Relaxed structures: Ba2SnBiO6

One point defect at a time was put into Ba2SnBiO6: Sn vacancy; Ba vacancy; Sn-on-Bi antisite. The perfect cell has 40 atoms. Its lattice was held, and the atoms relaxed.

A neutral Sn vacancy in Ba2SnBiO6 (Fm-3m), 40-atom cell, relaxed in r2SCAN:
{"group": "Pm-3m", "cell": {"a": 8.51}, "sites": [["Ba", "8g", 0.2587, 0.2587, 0.2587], ["Bi", "1a", 0, 0, 0], ["Bi", "3c", 0, 0.5, 0.5], ["O", "6e", 0, 0, 0.2503], ["O", "6f", 0.2326, 0.5, 0.5], ["O", "12h", 0, 0.2422, 0.5], ["Sn", "3d", 0, 0, 0.5]]}

A neutral Sn vacancy in Ba2SnBiO6 (Fm-3m), 40-atom cell, relaxed in PBEsol:
{"group": "Pm-3m", "cell": {"a": 8.488}, "sites": [["Ba", "8g", 0.2592, 0.2592, 0.2592], ["Bi", "1a", 0, 0, 0], ["Bi", "3c", 0, 0.5, 0.5], ["O", "6e", 0, 0, 0.2507], ["O", "6f", 0.2344, 0.5, 0.5], ["O", "12h", 0, 0.2428, 0.5], ["Sn", "3d", 0, 0, 0.5]]}

A neutral Ba vacancy in Ba2SnBiO6 (Fm-3m), 40-atom cell, relaxed in r2SCAN:
{"group": "P-43m", "cell": {"a": 8.51}, "sites": [["Ba", "1b", 0.5, 0.5, 0.5], ["Ba", "3c", 0, 0.5, 0.5], ["Ba", "3d", 0, 0, 0.5], ["Bi", "4e", 0.2465, 0.2465, 0.2465], ["O", "12i", 0.0055, 0.2623, 0.7377], ["O", "12i", 0.2516, 0.2516, 0.5037], ["Sn", "4e", 0.2483, 0.2483, 0.7517]]}

A neutral Ba vacancy in Ba2SnBiO6 (Fm-3m), 40-atom cell, relaxed in PBEsol:
{"group": "P-43m", "cell": {"a": 8.488}, "sites": [["Ba", "1b", 0.5, 0.5, 0.5], ["Ba", "3c", 0, 0.5, 0.5], ["Ba", "3d", 0, 0, 0.5], ["Bi", "4e", 0.2468, 0.2468, 0.2468], ["O", "12i", 0.0054, 0.264, 0.736], ["O", "12i", 0.2522, 0.2522, 0.5034], ["Sn", "4e", 0.2485, 0.2485, 0.7515]]}

A neutral Sn-on-Bi antisite in Ba2SnBiO6 (Fm-3m), 40-atom cell, relaxed in r2SCAN:
{"group": "Pm-3m", "cell": {"a": 8.51}, "sites": [["Ba", "8g", 0.2465, 0.2465, 0.2465], ["Bi", "3c", 0, 0.5, 0.5], ["O", "6e", 0, 0, 0.2477], ["O", "6f", 0.2566, 0.5, 0.5], ["O", "12h", 0, 0.2411, 0.5], ["Sn", "1a", 0, 0, 0], ["Sn", "1b", 0.5, 0.5, 0.5], ["Sn", "3d", 0, 0, 0.5]]}

A neutral Sn-on-Bi antisite in Ba2SnBiO6 (Fm-3m), 40-atom cell, relaxed in PBEsol:
{"group": "Pm-3m", "cell": {"a": 8.488}, "sites": [["Ba", "8g", 0.2464, 0.2464, 0.2464], ["Bi", "3c", 0, 0.5, 0.5], ["O", "6e", 0, 0, 0.2479], ["O", "6f", 0.2561, 0.5, 0.5], ["O", "12h", 0, 0.2417, 0.5], ["Sn", "1a", 0, 0, 0], ["Sn", "1b", 0.5, 0.5, 0.5], ["Sn", "3d", 0, 0, 0.5]]}
